Relaxed structures: GeSnSSe

Films of GeSnSSe with (11-20) faces were cut to different thicknesses. Each has the bulk's composition, and bare surfaces. Indices refer to the conventional cell of the ordered crystal (R3m). The in-plane lattice was held at the bulk's, and all atoms relaxed.

The (11-20) surface of GeSnSSe (R3m), 4.0 Å film, relaxed in PBEsol:
8
Lattice="7.0289 0 0 -2.2542 6.5155 0 0 0 14.9902" pbc="T T F"
Sn 3.38 0.075 6.44
Ge 5.866 3.309 6.591
Se 3.739 4.855 6.753
S 1.205 1.534 6.938
S 0.078 4.792 8.052
Se 4.866 1.598 8.237
Ge 6.993 0.051 8.399
Sn 2.253 3.333 8.55

The (11-20) surface of GeSnSSe (R3m), 6.0 Å film, relaxed in PBEsol:
12
Lattice="7.0289 0 0 -2.2542 6.5155 0 0 0 16.9805" pbc="T T F"
Sn 3.245 0.037 6.511
Se 3.869 4.827 6.538
S 1.29 1.481 6.701
Ge 5.748 3.457 6.713
Ge 0.133 0.04 8.49
Se 4.766 1.566 8.49
Sn 2.354 3.231 8.49
S -0.012 4.879 8.49
S 1.29 1.481 10.28
Ge 5.748 3.457 10.268
Se 3.869 4.827 10.443
Sn 3.245 0.037 10.47

The (11-20) surface of GeSnSSe (R3m), 8.0 Å film, relaxed in PBEsol:
16
Lattice="7.0289 0 0 -2.2542 6.5155 0 0 0 18.9707" pbc="T T F"
Sn 3.318 0.028 6.419
Ge -1.173 3.397 6.586
Se 3.754 4.875 6.578
S 1.199 1.524 6.752
Se 4.864 1.602 8.172
S 0.048 4.808 8.172
Ge 0.008 0.03 8.262
Sn 2.308 3.284 8.395
Sn 3.435 0.026 10.576
Ge -1.119 3.287 10.708
S 1.175 1.55 10.799
Se 3.737 4.859 10.799
S 0.072 4.781 12.219
Ge -0.046 0.139 12.385
Se 4.881 1.617 12.393
Sn 2.191 3.286 12.552
